Relaxed structures: Au2SnBi2

Films of Au2SnBi2 with (010) faces were cut to different thicknesses. Each has the bulk's composition, and bare surfaces. Indices refer to the conventional cell of the ordered crystal (P21/m). The in-plane lattice was held at the bulk's, and all atoms relaxed.

Au2SnBi2 (P21/m), relaxed in r2SCAN:
{"group": "P2_1/m", "cell": {"a": 5.778, "b": 4.319, "c": 10.839, "beta": 91.0}, "sites": [["Au", "2e", 0.1635, 0.25, 0.4688], ["Au", "2e", 0.2244, 0.25, 0.8731], ["Bi", "2e", 0.2565, 0.75, 0.0483], ["Bi", "2e", 0.4569, 0.75, 0.3551], ["Sn", "2e", 0.1591, 0.75, 0.7127]]}

The (010) surface of Au2SnBi2 (P21/m), 4.3 Å film, relaxed in r2SCAN:
10
Lattice="10.8333 0.0744 0 -0.1413 5.7777 0 0 0 15.1582" pbc="T T F"
Bi 3.4 2.869 6.051
Bi 0.882 0.939 6.305
Sn 7.741 0.099 6.941
Au 1.033 3.791 7.246
Au 5.379 1.468 7.58
Au 5.314 4.384 7.578
Au 9.659 2.061 7.912
Sn 2.951 5.753 8.217
Bi 9.81 4.913 8.853
Bi 7.293 2.983 9.107

The (010) surface of Au2SnBi2 (P21/m), 4.3 Å film, relaxed in PBEsol:
10
Lattice="10.5192 -0.0005 0 -0.1768 5.7257 0 0 0 15.1582" pbc="T T F"
Bi 3.299 2.766 5.981
Bi 0.755 0.894 6.248
Sn 7.564 0.033 6.986
Au 0.974 3.724 7.175
Au 5.239 1.424 7.587
Au 5.104 4.301 7.572
Au 9.369 2.002 7.983
Sn 2.778 5.692 8.172
Bi 9.587 4.831 8.91
Bi 7.044 2.959 9.177

The (010) surface of Au2SnBi2 (P21/m), 6.5 Å film, relaxed in r2SCAN:
15
Lattice="10.8333 0.0744 0 -0.1413 5.7777 0 0 0 17.3162" pbc="T T F"
Bi 4.073 2.373 6.029
Bi 0.824 1.652 6.374
Sn 7.208 0.649 6.912
Au 4.786 4.828 7.137
Au 2.093 4.042 7.163
Sn 2.431 0.567 8.658
Au 9.301 1.111 8.658
Au 5.039 1.486 8.658
Bi 7.011 3.691 8.658
Bi 10.484 3.789 8.658
Au 2.093 4.042 10.153
Au 4.786 4.828 10.18
Sn 7.208 0.649 10.404
Bi 0.824 1.652 10.942
Bi 4.073 2.373 11.288

The (010) surface of Au2SnBi2 (P21/m), 6.5 Å film, relaxed in PBEsol:
15
Lattice="10.5192 -0.0005 0 -0.1768 5.7257 0 0 0 17.3162" pbc="T T F"
Bi 3.97 2.28 6.054
Bi 0.675 1.545 6.385
Sn 7.06 0.676 6.904
Au 1.961 3.94 7.135
Au 4.605 4.783 7.127
Sn 2.343 0.51 8.658
Au 9.192 1.013 8.658
Au 4.918 1.449 8.658
Bi 6.793 3.659 8.658
Bi 10.097 3.812 8.658
Au 1.961 3.94 10.181
Au 4.605 4.783 10.189
Sn 7.06 0.676 10.413
Bi 0.675 1.545 10.931
Bi 3.97 2.28 11.263

The (010) surface of Au2SnBi2 (P21/m), 8.6 Å film, relaxed in r2SCAN:
20
Lattice="10.8333 0.0744 0 -0.1413 5.7777 0 0 0 19.4743" pbc="T T F"
Sn 8.029 0.987 6.309
Bi 0.641 1.858 6.441
Bi 3.668 3.156 6.891
Bi 6.813 3.923 7.192
Au 5.462 0.76 7.395
Au 2.683 0.245 7.527
Bi 0.253 4.465 8.176
Au 9.667 1.378 8.544
Au 3.893 2.041 9.519
Sn 7.209 1.062 9.621
Sn 3.484 4.791 9.853
Au 6.8 3.811 9.956
Au 1.026 4.474 10.93
Bi 10.439 1.387 11.299
Au 8.009 5.607 11.947
Au 5.23 5.092 12.079
Bi 3.879 1.929 12.283
Bi 7.024 2.696 12.583
Bi 10.051 3.995 13.033
Sn 2.663 4.865 13.165

The (010) surface of Au2SnBi2 (P21/m), 8.6 Å film, relaxed in PBEsol:
20
Lattice="10.5192 -0.0005 0 -0.1768 5.7257 0 0 0 19.4743" pbc="T T F"
Sn 7.963 0.668 6.412
Bi 0.517 1.815 6.382
Bi 3.479 3.122 6.774
Bi 6.665 3.598 7.336
Au 2.605 0.223 7.405
Au 5.36 0.547 7.377
Bi 0.064 4.447 8.073
Au 9.408 1.424 8.696
Au 3.919 2.028 9.369
Sn 6.939 0.959 9.729
Sn 3.404 4.766 9.745
Au 6.424 3.697 10.105
Au 0.935 4.301 10.778
Bi 10.278 1.278 11.402
Bi 3.677 2.127 12.138
Au 4.982 5.178 12.097
Au 7.737 5.502 12.069
Bi 6.864 2.603 12.7
Bi 9.826 3.91 13.092
Sn 2.38 5.058 13.063
